Relaxed structures: Si3N4

Biaxial strain was applied to Si3N4 in the (0001) plane. Positive strain is tensile. The atoms and the rest of the lattice relaxed, so that the only stress is the imposed one.

Si3N4 (P63/m), +0.5% biaxial strain in the (0001) plane, relaxed in PBE (Quantum ESPRESSO):
{"group": "P6_3/m", "cell": {"a": 7.701, "c": 2.92}, "sites": [["N", "2c", "1/3", "2/3", 0.25], ["N", "6h", 0.0309, 0.7008, 0.75], ["Si", "6h", 0.1757, 0.7693, 0.25]]}

Si3N4 (P63/m), +1.5% biaxial strain in the (0001) plane, relaxed in PBE (Quantum ESPRESSO):
{"group": "P6_3/m", "cell": {"a": 7.778, "c": 2.91}, "sites": [["N", "2c", "1/3", "2/3", 0.25], ["N", "6h", 0.0311, 0.7007, 0.75], ["Si", "6h", 0.1769, 0.7701, 0.25]]}

Si3N4 (P63/m), +1.5% biaxial strain in the (0001) plane, other dimensions held, relaxed in PBE (Quantum ESPRESSO):
{"group": "P6_3/m", "cell": {"a": 7.778, "c": 2.926}, "sites": [["N", "2c", "1/3", "2/3", 0.25], ["N", "6h", 0.0316, 0.7012, 0.75], ["Si", "6h", 0.1769, 0.7704, 0.25]]}
